Relaxed structures: BaSrTi2O6

In BaSrTi2O6, one Ti atom in 6 (6-fold site) was replaced by V, Zr or Hf. All runs used one cell of 30 atoms, in which the atoms and the lattice relaxed.

V substituting for Ti (6-fold site) in BaSrTi2O6 (P4mm), 1 in 6, spin-polarized, relaxed in PBE (GPAW):
{"group": "Cmm2", "cell": {"a": 5.609, "b": 16.832, "c": 8.108}, "sites": [["Ba", "2b", 0, 0.5, 0.7904], ["Ba", "4e", 0, 0.1671, 0.79], ["O", "2a", 0, 0, 0.2844], ["O", "2a", 0, 0, 0.7637], ["O", "4c", 0.25, 0.25, 0.0395], ["O", "4c", 0.25, 0.25, 0.5219], ["O", "4e", 0, 0.3336, 0.7737], ["O", "4e", 0, 0.3342, 0.2801], ["O", "8f", 0.2484, 0.0828, 0.5225], ["O", "8f", 0.2489, 0.0829, 0.0385], ["Sr", "2b", 0, 0.5, 0.2981], ["Sr", "4e", 0, 0.1671, 0.2974], ["Ti", "2a", 0, 0, 0.0602], ["Ti", "4e", 0, 0.3335, 0.054], ["Ti", "4e", 0, 0.3343, 0.5415], ["V", "2a", 0, 0, 0.5429]]}

Zr substituting for Ti (6-fold site) in BaSrTi2O6 (P4mm), 1 in 6, relaxed in PBE (GPAW):
{"group": "Cmm2", "cell": {"a": 5.667, "b": 17.007, "c": 8.176}, "sites": [["Ba", "2b", 0, 0.5, 0.7965], ["Ba", "4e", 0, 0.1679, 0.7957], ["O", "2a", 0, 0, 0.2757], ["O", "2a", 0, 0, 0.7906], ["O", "4c", 0.25, 0.25, 0.0374], ["O", "4c", 0.25, 0.25, 0.5227], ["O", "4e", 0, 0.3307, 0.2779], ["O", "4e", 0, 0.3328, 0.7733], ["O", "8f", 0.2423, 0.4134, 0.5206], ["O", "8f", 0.2484, 0.4165, 0.0409], ["Sr", "2b", 0, 0.5, 0.2873], ["Sr", "4e", 0, 0.1689, 0.293], ["Ti", "2a", 0, 0, 0.0456], ["Ti", "4e", 0, 0.3315, 0.5451], ["Ti", "4e", 0, 0.3331, 0.0563], ["Zr", "2a", 0, 0, 0.5356]]}

Hf substituting for Ti (6-fold site) in BaSrTi2O6 (P4mm), 1 in 6, relaxed in PBE (GPAW):
{"group": "Cmm2", "cell": {"a": 5.667, "b": 17.007, "c": 8.165}, "sites": [["Ba", "2b", 0, 0.5, 0.796], ["Ba", "4e", 0, 0.1679, 0.7953], ["Hf", "2a", 0, 0, 0.5349], ["O", "2a", 0, 0, 0.2761], ["O", "2a", 0, 0, 0.7904], ["O", "4c", 0.25, 0.25, 0.0376], ["O", "4c", 0.25, 0.25, 0.5229], ["O", "4e", 0, 0.3307, 0.2781], ["O", "4e", 0, 0.3328, 0.7737], ["O", "8f", 0.2425, 0.4135, 0.521], ["O", "8f", 0.2485, 0.4165, 0.041], ["Sr", "2b", 0, 0.5, 0.2869], ["Sr", "4e", 0, 0.169, 0.2928], ["Ti", "2a", 0, 0, 0.045], ["Ti", "4e", 0, 0.3316, 0.545], ["Ti", "4e", 0, 0.3332, 0.056]]}
